Relaxed structures: YHf2Rh3

One point defect at a time was put into YHf2Rh3: Y vacancy; Rh vacancy (13-fold site); Rh-on-Hf antisite. The perfect cell has 24 atoms. Its lattice was held, and the atoms relaxed.

A neutral Y vacancy in YHf2Rh3 (P4/mmm), 24-atom cell, relaxed in r2SCAN:
{"group": "I4/mmm", "cell": {"a": 6.487, "c": 20.88}, "sites": [["Hf", "4e", 0, 0, 0.1636], ["Hf", "4e", 0, 0, 0.3286], ["Hf", "8g", 0, 0.5, 0.1694], ["Rh", "8f", 0.25, 0.25, 0.25], ["Rh", "16m", 0.2432, 0.2432, 0.4008], ["Y", "2b", 0, 0, 0.5], ["Y", "4c", 0, 0.5, 0]]}

A neutral Y vacancy in YHf2Rh3 (P4/mmm), 24-atom cell, relaxed in PBEsol:
{"group": "I4/mmm", "cell": {"a": 6.445, "c": 20.648}, "sites": [["Hf", "4e", 0, 0, 0.1636], ["Hf", "4e", 0, 0, 0.329], ["Hf", "8g", 0, 0.5, 0.1691], ["Rh", "8f", 0.25, 0.25, 0.25], ["Rh", "16m", 0.2435, 0.2435, 0.402], ["Y", "2b", 0, 0, 0.5], ["Y", "4c", 0, 0.5, 0]]}

A neutral Rh vacancy (13-fold site) in YHf2Rh3 (P4/mmm), 24-atom cell, relaxed in r2SCAN:
{"group": "I4mm", "cell": {"a": 6.487, "c": 20.88}, "sites": [["Hf", "8c", 0.2473, 0.2473, 0.4185], ["Hf", "8c", 0.2492, 0.2492, 0.0804], ["Rh", "2a", 0, 0, 0.1549], ["Rh", "2a", 0, 0, 0.4973], ["Rh", "2a", 0, 0, 0.6485], ["Rh", "2a", 0, 0, 0.8516], ["Rh", "2a", 0, 0, 0.9996], ["Rh", "4b", 0, 0.5, 0.001], ["Rh", "4b", 0, 0.5, 0.1503], ["Rh", "4b", 0, 0.5, 0.3502], ["Y", "8c", 0.2471, 0.2471, 0.7503]]}

A neutral Rh vacancy (13-fold site) in YHf2Rh3 (P4/mmm), 24-atom cell, relaxed in PBEsol:
{"group": "I4mm", "cell": {"a": 6.445, "c": 20.648}, "sites": [["Hf", "8c", 0.2473, 0.2473, 0.4183], ["Hf", "8c", 0.2493, 0.2493, 0.0806], ["Rh", "2a", 0, 0, 0.1547], ["Rh", "2a", 0, 0, 0.4982], ["Rh", "2a", 0, 0, 0.6506], ["Rh", "2a", 0, 0, 0.8499], ["Rh", "2a", 0, 0, 0.9986], ["Rh", "4b", 0, 0.5, 0.0009], ["Rh", "4b", 0, 0.5, 0.1518], ["Rh", "4b", 0, 0.5, 0.3487], ["Y", "8c", 0.2479, 0.2479, 0.7504]]}

A neutral Rh-on-Hf antisite in YHf2Rh3 (P4/mmm), 24-atom cell, relaxed in r2SCAN:
{"group": "I4mm", "cell": {"a": 6.487, "c": 20.88}, "sites": [["Hf", "2a", 0, 0, 0.311], ["Hf", "2a", 0, 0, 0.6664], ["Hf", "2a", 0, 0, 0.8361], ["Hf", "4b", 0, 0.5, 0.1705], ["Hf", "4b", 0, 0.5, 0.3297], ["Rh", "2a", 0, 0, 0.1798], ["Rh", "8c", 0.2344, 0.2344, 0.7505], ["Rh", "8c", 0.2435, 0.2435, 0.4007], ["Rh", "8c", 0.2471, 0.2471, 0.5978], ["Y", "2a", 0, 0, 0.0165], ["Y", "2a", 0, 0, 0.4953], ["Y", "4b", 0, 0.5, 0.4994]]}

A neutral Rh-on-Hf antisite in YHf2Rh3 (P4/mmm), 24-atom cell, relaxed in PBEsol:
{"group": "I4mm", "cell": {"a": 6.445, "c": 20.648}, "sites": [["Hf", "2a", 0, 0, 0.3116], ["Hf", "2a", 0, 0, 0.6656], ["Hf", "2a", 0, 0, 0.8363], ["Hf", "4b", 0, 0.5, 0.1706], ["Hf", "4b", 0, 0.5, 0.33], ["Rh", "2a", 0, 0, 0.1798], ["Rh", "8c", 0.234, 0.234, 0.7506], ["Rh", "8c", 0.2434, 0.2434, 0.4018], ["Rh", "8c", 0.2486, 0.2486, 0.5967], ["Y", "2a", 0, 0, 0.0133], ["Y", "2a", 0, 0, 0.4952], ["Y", "4b", 0, 0.5, 0.0004]]}
